Relaxed structures: Ag3Cu3Sn2

One point defect at a time was put into strained Ag3Cu3Sn2: Ag vacancy (site 2 of 2); Sn vacancy (site 1 of 2); Sn vacancy (site 2 of 2). The perfect cell has 32 atoms. Its lattice was held, and the atoms relaxed.

A neutral Ag vacancy (site 2 of 2) in Ag3Cu3Sn2 (Pmm2), under -0.75% of biaxial strain in the (100) plane (on the ordered crystal's own axes), 32-atom cell, relaxed in LDA:
31
Lattice="-5.6716 4.8527 4.4984 5.6716 4.8527 -4.4984 -5.6716 -4.8527 -4.4984" pbc="T T T"
Cu -1.559 0.83 -6.778
Sn -5.491 -3.491 -4.498
Ag -4.239 -0.751 -4.498
Ag -1.466 -0.735 -4.498
Cu -2.823 1.534 -4.498
Sn -5.664 1.629 -4.498
Sn 0.011 1.579 -4.498
Ag -1.582 4.13 -4.498
Ag 4.16 4.12 -4.498
Ag 1.419 4.153 -4.498
Cu -7.12 0.798 -2.259
Cu -4.244 0.814 -2.266
Sn -2.897 3.13 -2.322
Sn 2.829 3.123 -2.253
Ag -5.648 3.438 -2.312
Cu -4.045 5.617 -2.263
Sn -8.569 -1.722 -2.176
Sn -2.842 -1.73 -2.245
Ag -5.7 -1.574 -2.25
Cu -1.559 0.83 -2.218
Ag -0.028 3.278 -2.249
Cu -1.448 5.651 -2.239
Cu 1.428 5.667 -2.232
Cu -8.503 1.559 0
Sn -5.704 1.614 0
Cu -2.82 1.61 0
Ag -1.437 4.031 0
Ag -4.196 4.113 0
Cu -2.782 6.378 0
Ag -5.648 3.438 2.312
Cu -4.045 5.617 2.263

A neutral Sn vacancy (site 1 of 2) in Ag3Cu3Sn2 (Pmm2), under -0.75% of biaxial strain in the (100) plane (on the ordered crystal's own axes), 32-atom cell, relaxed in LDA:
{"group": "Imm2", "cell": {"a": 8.997, "b": 11.343, "c": 9.705}, "sites": [["Ag", "4c", 0.2442, 0, 0.3511], ["Ag", "4c", 0.249, 0, 0.8276], ["Ag", "4d", 0, 0.12, 0.4586], ["Ag", "4d", 0, 0.1256, 0.9092], ["Ag", "4d", 0, 0.3661, 0.4264], ["Ag", "4d", 0, 0.3702, 0.9199], ["Cu", "4d", 0, 0.2457, 0.1541], ["Cu", "4d", 0, 0.2566, 0.6699], ["Cu", "8e", 0.242, 0.3556, 0.08], ["Cu", "8e", 0.2449, 0.1244, 0.0803], ["Sn", "2a", 0, 0, 0.1619], ["Sn", "2b", 0, 0.5, 0.1596], ["Sn", "2b", 0, 0.5, 0.664], ["Sn", "8e", 0.2458, 0.2496, 0.3194]]}

A neutral Sn vacancy (site 2 of 2) in Ag3Cu3Sn2 (Pmm2), under -0.75% of biaxial strain in the (100) plane (on the ordered crystal's own axes), 32-atom cell, relaxed in LDA:
{"group": "Imm2", "cell": {"a": 8.997, "b": 11.343, "c": 9.705}, "sites": [["Ag", "4d", 0, 0.2489, 0.596], ["Ag", "4d", 0, 0.2608, 0.0879], ["Ag", "8e", 0.2433, 0.3822, 0.1724], ["Ag", "8e", 0.2479, 0.1218, 0.1722], ["Cu", "4c", 0.2401, 0.5, 0.9137], ["Cu", "4c", 0.2476, 0.5, 0.4099], ["Cu", "4d", 0, 0.114, 0.8295], ["Cu", "4d", 0, 0.1229, 0.3283], ["Cu", "4d", 0, 0.3866, 0.3351], ["Cu", "4d", 0, 0.388, 0.844], ["Sn", "2a", 0, 0, 0.0694], ["Sn", "2a", 0, 0, 0.5638], ["Sn", "2b", 0, 0.5, 0.5794], ["Sn", "8e", 0.248, 0.2525, 0.9125]]}
